Crystal record: Ti2NbCN2 (Amm2)

The starting structure is that of TiN (Fm-3m), with 1/3 of the Ti replaced by Nb and 1/3 of the N replaced by C in one ordered arrangement.

r2SCAN: meta-GGA DFT (VASP), gave the structure
PBEsol: plane-wave DFT (VASP), relaxed for itself
PET-OMAD-S: machine-learned potential, relaxed for itself

Computing times, on virtual CPUs of a shared server
Method | k-points | One run
r2SCAN (VASP) | 7×7×7 | not given
r2SCAN (GPAW) | 7×7×7 | 10 min on 8 CPUs
PBEsol (VASP) | 7×7×7 | not given
r2SCAN+rVV10 (VASP) | 7×7×7 | not given
PET-OMAD-S | n/a | under 1 s on 1 CPU
One run is the wall time to compute the 12-atom cell from scratch, at fixed geometry with those k-points, plus any analysis of its bands, orbitals and charges, which differs between methods.

The density of states is a broadened average over interpolated bands, and can be 20% or more from the value at the Fermi level itself. The formation energy's elemental references include diamond-cubic C. The k-mesh alone can make changes of about 3% in the density of states, so its trend here is hardly resolved.

Formation energy (eV/atom): r2SCAN gives −1.492, PBEsol gives −1.457, PET-OMAD-S gives −1.456
Volume per atom (Å³): r2SCAN gives 10.15, PBEsol gives 9.92, PET-OMAD-S gives 9.93
Bulk modulus (GPa): PET-OMAD-S gives 256
Density of states within 0.4 eV of E_F (states/eV per atom): r2SCAN gives 0.37, PBEsol gives 0.37

It has no band gap in r2SCAN, and the states at the Fermi level are mainly Ti d and Nb d.

At 0 K, PET-OMAD-S finds no imaginary vibration in a supercell of 24 atoms.

The crystal is orthorhombic, Amm2 (No. 38), with a = 4.333 Å, b = 4.330 Å, c = 12.982 Å. Its sites are C 2a (0, 0, 0.1635), 2a (0, 0, 0.8332); N 2b (1/2, 0, 0.6669), 2b (1/2, 0, 0.3377), 2a (0, 0, 0.5026), 2b (1/2, 0, 0.9963); Ti 2a (0, 0, 0.9996), 2a (0, 0, 0.6670), 2b (1/2, 0, 0.8336), 2b (1/2, 0, 0.5033); Nb 2a (0, 0, 0.3317), 2b (1/2, 0, 0.1647).